Crystal record: Bi2Sb4O8Te (P-1)

Bi2Sb4O8Te was derived from Bi6O8S (R-3) by replacing 66.7% of the Bi by Sb in an ordered pattern, then replacing S by Te.

HSE06: hybrid DFT (our DFT code), gave the structure
r2SCAN: meta-GGA DFT (our DFT code), relaxed for itself
MACE-MPA-0: machine-learned potential, relaxed for itself

Computing times, on virtual CPUs of a shared AMD EPYC server
Method | k-points | One run
HSE06 (our DFT code) | 3×3×3 | 69 s on 2 CPUs
r2SCAN (our DFT code) | 5×5×5 | 2.1 min on 2 CPUs
r2SCAN+D4 (our DFT code) | 5×5×5 | 55 s on 2 CPUs
DD-r2SCANH+SOC (our DFT code) | 3×3×3 | 4.2 min on 12 CPUs
MACE-MPA-0 | n/a | under 1 s on 1 CPU
One run is the wall time to compute the 15-atom cell from scratch, at fixed geometry with those k-points, plus any analysis of its bands, orbitals and charges, which differs between methods. One run of DD-r2SCANH+SOC (our DFT code) leaves out the run for its permittivity. Semilocal runs correct the energies, forces and stresses of HSE06 (our DFT code) for a coarse k-mesh, and a single run's time leaves them out.

Spin-orbit coupling is left out of the properties listed below, though the crystal holds Bi, Sb and Te. The HSE06 k-mesh is coarse, which can put its gap about 0.05 eV off.

The crystal is triclinic (P-1). Its primitive cell in fractional coordinates:
a, b, c = 8.869, 8.495, 9.106 Å; α, β, γ = 50.17°, 47.75°, 45.78°
O 0.5902 0.5988 0.518
O 0.4098 0.4012 0.482
O 0.851 0.6463 0.0983
O 0.149 0.3537 0.9017
O 0.5916 0.1844 0.7892
O 0.4084 0.8156 0.2108
O 0.104 0.8237 0.6303
O 0.896 0.1763 0.3697
Te 0 0 0
Sb 0.8463 0.2605 0.5648
Sb 0.1537 0.7395 0.4352
Sb 0.567 0.8628 0.2571
Sb 0.433 0.1372 0.7429
Bi 0.2061 0.599 0.8758
Bi 0.7939 0.401 0.1242

Bi has 3 O at 2.07 to 2.31 and 1 Te at 3.11 Å.

Property | HSE06 | r2SCAN | MACE-MPA-0
Band gap (eV) | 2.29 | 1.70 | n/a
Formation energy (eV/atom) | −1.059 | −1.183 | −1.285
Volume per atom (Å³) | 22.96 | 21.11 | 22.67
Bulk modulus (GPa) | n/a | n/a | 11
Harmonic-mean electron mass (m_e) | n/a | 0.660 | n/a
Harmonic-mean hole mass (m_e) | n/a | 0.87 | n/a

In HSE06 the gap is indirect. Local-orbital PBEsol in the program CP2K disagrees on the harmonic-mean hole mass, giving 1.22 m_e.

At 0 K, HSE06 finds no imaginary vibration at the zone centre.